Relaxed structures: In3Ga2P4As

Hydrostatic pressure was applied to In3Ga2P4As. The atoms and the lattice relaxed at each pressure.

In3Ga2P4As (I-4m2), relaxed in PBEsol (VASP):
{"group": "I-4m2", "cell": {"a": 4.052, "c": 28.847}, "sites": [["As", "2c", 0, 0.5, 0.25], ["Ga", "4e", 0, 0, 0.403], ["In", "2a", 0, 0, 0], ["In", "4e", 0, 0, 0.1942], ["P", "4f", 0, 0.5, 0.0526], ["P", "4f", 0, 0.5, 0.6415]]}

In3Ga2P4As (I-4m2), at 1.5 GPa, relaxed in HSE06 (VASP):
{"group": "I-4m2", "cell": {"a": 4.038, "c": 28.823}, "sites": [["As", "2c", 0, 0.5, 0.25], ["Ga", "4e", 0, 0, 0.4029], ["In", "2a", 0, 0, 0], ["In", "4e", 0, 0, 0.1944], ["P", "4f", 0, 0.5, 0.0526], ["P", "4f", 0, 0.5, 0.6418]]}

In3Ga2P4As (I-4m2), at 1.5 GPa, relaxed in PBEsol (VASP):
{"group": "I-4m2", "cell": {"a": 4.023, "c": 28.658}, "sites": [["As", "2c", 0, 0.5, 0.25], ["Ga", "4e", 0, 0, 0.403], ["In", "2a", 0, 0, 0], ["In", "4e", 0, 0, 0.1941], ["P", "4f", 0, 0.5, 0.0527], ["P", "4f", 0, 0.5, 0.6414]]}

In3Ga2P4As (I-4m2), at 1.5 GPa, relaxed in r2SCAN (VASP):
{"group": "I-4m2", "cell": {"a": 4.036, "c": 28.8}, "sites": [["As", "2c", 0, 0.5, 0.25], ["Ga", "4e", 0, 0, 0.403], ["In", "2a", 0, 0, 0], ["In", "4e", 0, 0, 0.1942], ["P", "4f", 0, 0.5, 0.0527], ["P", "4f", 0, 0.5, 0.6414]]}

In3Ga2P4As (I-4m2), at 3 GPa, relaxed in HSE06 (VASP):
{"group": "I-4m2", "cell": {"a": 4.012, "c": 28.649}, "sites": [["As", "2c", 0, 0.5, 0.25], ["Ga", "4e", 0, 0, 0.4029], ["In", "2a", 0, 0, 0], ["In", "4e", 0, 0, 0.1943], ["P", "4f", 0, 0.5, 0.0526], ["P", "4f", 0, 0.5, 0.6417]]}

In3Ga2P4As (I-4m2), at 3 GPa, relaxed in PBEsol (VASP):
{"group": "I-4m2", "cell": {"a": 3.998, "c": 28.489}, "sites": [["As", "2c", 0, 0.5, 0.25], ["Ga", "4e", 0, 0, 0.403], ["In", "2a", 0, 0, 0], ["In", "4e", 0, 0, 0.194], ["P", "4f", 0, 0.5, 0.0527], ["P", "4f", 0, 0.5, 0.6413]]}

In3Ga2P4As (I-4m2), at 3 GPa, relaxed in r2SCAN (VASP):
{"group": "I-4m2", "cell": {"a": 4.011, "c": 28.638}, "sites": [["As", "2c", 0, 0.5, 0.25], ["Ga", "4e", 0, 0, 0.403], ["In", "2a", 0, 0, 0], ["In", "4e", 0, 0, 0.1942], ["P", "4f", 0, 0.5, 0.0527], ["P", "4f", 0, 0.5, 0.6414]]}

In3Ga2P4As (I-4m2), at 6 GPa, relaxed in HSE06 (VASP):
{"group": "I-4m2", "cell": {"a": 3.965, "c": 28.342}, "sites": [["As", "2c", 0, 0.5, 0.25], ["Ga", "4e", 0, 0, 0.4029], ["In", "2a", 0, 0, 0], ["In", "4e", 0, 0, 0.1943], ["P", "4f", 0, 0.5, 0.0527], ["P", "4f", 0, 0.5, 0.6415]]}

In3Ga2P4As (I-4m2), at 6 GPa, relaxed in PBEsol (VASP):
{"group": "I-4m2", "cell": {"a": 3.953, "c": 28.189}, "sites": [["As", "2c", 0, 0.5, 0.25], ["Ga", "4e", 0, 0, 0.4031], ["In", "2a", 0, 0, 0], ["In", "4e", 0, 0, 0.194], ["P", "4f", 0, 0.5, 0.0528], ["P", "4f", 0, 0.5, 0.6411]]}

In3Ga2P4As (I-4m2), at 6 GPa, relaxed in r2SCAN (VASP):
{"group": "I-4m2", "cell": {"a": 3.966, "c": 28.346}, "sites": [["As", "2c", 0, 0.5, 0.25], ["Ga", "4e", 0, 0, 0.403], ["In", "2a", 0, 0, 0], ["In", "4e", 0, 0, 0.1941], ["P", "4f", 0, 0.5, 0.0528], ["P", "4f", 0, 0.5, 0.6413]]}
